Relaxed structures: MnHfO3

In MnHfO3, one Mn atom in 8 was replaced by Cu, Ga or Sb. All runs used one cell of 40 atoms, in which the atoms and the lattice relaxed.

Cu substituting for Mn in MnHfO3 (R3c), 1 in 8, spin-polarized, relaxed in PBE (VASP):
{"group": "R3", "cell": {"a": 10.716, "c": 14.53}, "sites": [["Cu", "3a", 0, 0, 0.5575], ["Hf", "3a", 0, 0, 0.3018], ["Hf", "3a", 0, 0, 0.7984], ["Hf", "9b", 0.1669, 0.8265, 0.1301], ["Hf", "9b", 0.1674, 0.832, 0.6329], ["Mn", "3a", 0, 0, 0.0148], ["Mn", "9b", 0.1655, 0.3339, 0.3387], ["Mn", "9b", 0.166, 0.337, 0.8469], ["O", "9b", 0.0186, 0.3457, 0.7289], ["O", "9b", 0.019, 0.8434, 0.7279], ["O", "9b", 0.0192, 0.6718, 0.2266], ["O", "9b", 0.0257, 0.1774, 0.2279], ["O", "9b", 0.1544, 0.4716, 0.2345], ["O", "9b", 0.155, 0.6767, 0.7295], ["O", "9b", 0.1569, 0.0106, 0.8955], ["O", "9b", 0.1622, 0.1566, 0.3882]]}

Ga substituting for Mn in MnHfO3 (R3c), 1 in 8, spin-polarized, relaxed in PBE (VASP):
{"group": "R3", "cell": {"a": 10.792, "c": 14.478}, "sites": [["Ga", "3a", 0, 0, 0.521], ["Hf", "3a", 0, 0, 0.3004], ["Hf", "3a", 0, 0, 0.798], ["Hf", "9b", 0.0017, 0.5018, 0.7982], ["Hf", "9b", 0.1672, 0.8319, 0.6329], ["Mn", "3a", 0, 0, 0.0132], ["Mn", "9b", 0.166, 0.3339, 0.3471], ["Mn", "9b", 0.1662, 0.334, 0.8487], ["O", "9b", 0.0209, 0.6734, 0.2274], ["O", "9b", 0.022, 0.3464, 0.7294], ["O", "9b", 0.022, 0.8464, 0.7281], ["O", "9b", 0.0223, 0.175, 0.2283], ["O", "9b", 0.1536, 0.4755, 0.2306], ["O", "9b", 0.1559, 0.6767, 0.7288], ["O", "9b", 0.157, 0.0119, 0.8954], ["O", "9b", 0.1626, 0.1479, 0.3925]]}

Sb substituting for Mn in MnHfO3 (R3c), 1 in 8, spin-polarized, relaxed in PBE (VASP):
{"group": "R3", "cell": {"a": 10.907, "c": 14.369}, "sites": [["Hf", "3a", 0, 0, 0.2972], ["Hf", "3a", 0, 0, 0.7946], ["Hf", "9b", 0.0093, 0.5031, 0.7998], ["Hf", "9b", 0.1674, 0.8275, 0.6322], ["Mn", "3a", 0, 0, 0.0099], ["Mn", "9b", 0.0033, 0.501, 0.5157], ["Mn", "9b", 0.1633, 0.3333, 0.3515], ["O", "9b", 0.0185, 0.1707, 0.2296], ["O", "9b", 0.0212, 0.8468, 0.7238], ["O", "9b", 0.0216, 0.6768, 0.2279], ["O", "9b", 0.0276, 0.3502, 0.7283], ["O", "9b", 0.1346, 0.4604, 0.2272], ["O", "9b", 0.1551, 0.1396, 0.4023], ["O", "9b", 0.1552, 0.0131, 0.8924], ["O", "9b", 0.1564, 0.6746, 0.7274], ["Sb", "3a", 0, 0, 0.5185]]}
